Relaxed structures: PbBi4Te7

In PbBi4Te7, every Bi atom was replaced by In or Sb. Each began in the structure of PbBi4Te7, and the atoms and the lattice relaxed within its symmetry.

PbBi4Te7 (P-3m1), relaxed in PBE+D3(BJ) (VASP):
{"group": "P-3m1", "cell": {"a": 4.416, "c": 23.931}, "sites": [["Bi", "2d", "1/3", "2/3", 0.5839], ["Bi", "2d", "1/3", "2/3", 0.8342], ["Pb", "1a", 0, 0, 0], ["Te", "1b", 0, 0, 0.5], ["Te", "2c", 0, 0, 0.2372], ["Te", "2d", "1/3", "2/3", 0.0816], ["Te", "2d", "1/3", "2/3", 0.3443]]}

PbSb4Te7 (P-3m1), relaxed in PBE+D3(BJ) (VASP):
{"group": "P-3m1", "cell": {"a": 4.32, "c": 23.638}, "sites": [["Pb", "1a", 0, 0, 0], ["Sb", "2d", "1/3", "2/3", 0.5819], ["Sb", "2d", "1/3", "2/3", 0.833], ["Te", "1b", 0, 0, 0.5], ["Te", "2c", 0, 0, 0.238], ["Te", "2d", "1/3", "2/3", 0.0849], ["Te", "2d", "1/3", "2/3", 0.3464]]}

PbIn4Te7 (P-3m1), held on the lattice of PbBi4Te7, relaxed in PBE+D3(BJ) (VASP):
{"group": "P-3m1", "cell": {"a": 4.416, "c": 23.873}, "sites": [["In", "2d", "1/3", "2/3", 0.5824], ["In", "2d", "1/3", "2/3", 0.8337], ["Pb", "1a", 0, 0, 0], ["Te", "1b", 0, 0, 0.5], ["Te", "2c", 0, 0, 0.2273], ["Te", "2d", "1/3", "2/3", 0.084], ["Te", "2d", "1/3", "2/3", 0.3561]]}
